Crystal record: Cu6PtGa (P4/mmm)

This crystal was modelled from Fe6PtGa (P4/mmm; itself made from Fe3Pt by substitution) by replacing Fe by Cu.

GPAW relaxed the cell in PBE, with GPAW's PBE PAW data sets, plane waves to 550 eV, Gaussian smearing of 0.1 eV. A copy was also relaxed with the machine-learned potential PET-OMat-S.

Computing times, on virtual CPUs of a shared server
Method | k-points | One run
PBE (GPAW) | 10×10×5 | 76 s on 8 CPUs
PET-OMat-S | n/a | under 1 s on 1 CPU
One run is the wall time to compute the 8-atom cell from scratch, at fixed geometry with those k-points, plus any analysis of its bands, orbitals and charges, which differs between methods.

The density of states is a broadened average over interpolated bands, and can be 20% or more from the value at the Fermi level itself.

The crystal is tetragonal (P4/mmm). Its primitive cell in fractional coordinates:
a, b, c = 3.761, 3.761, 7.317 Å; α, β, γ = 90°, 90°, 90°
Cu 0 0.5 0.7532
Cu 0.5 0 0.7532
Cu 0 0 0
Cu 0 0.5 0.2468
Cu 0.5 0 0.2468
Cu 0 0 0.5
Ga 0.5 0.5 0
Pt 0.5 0.5 0.5

Property | PBE | PET-OMat-S
Formation energy (eV/atom) | −0.111 | −0.116
Volume per atom (Å³) | 12.94 | 12.72
Bulk modulus (GPa) | n/a | 147
Density of states at E_F (states/eV per atom) | 0.36 | n/a

It has no band gap in PBE.

At 0 K, PET-OMat-S finds no imaginary vibration in a supercell of 32 atoms.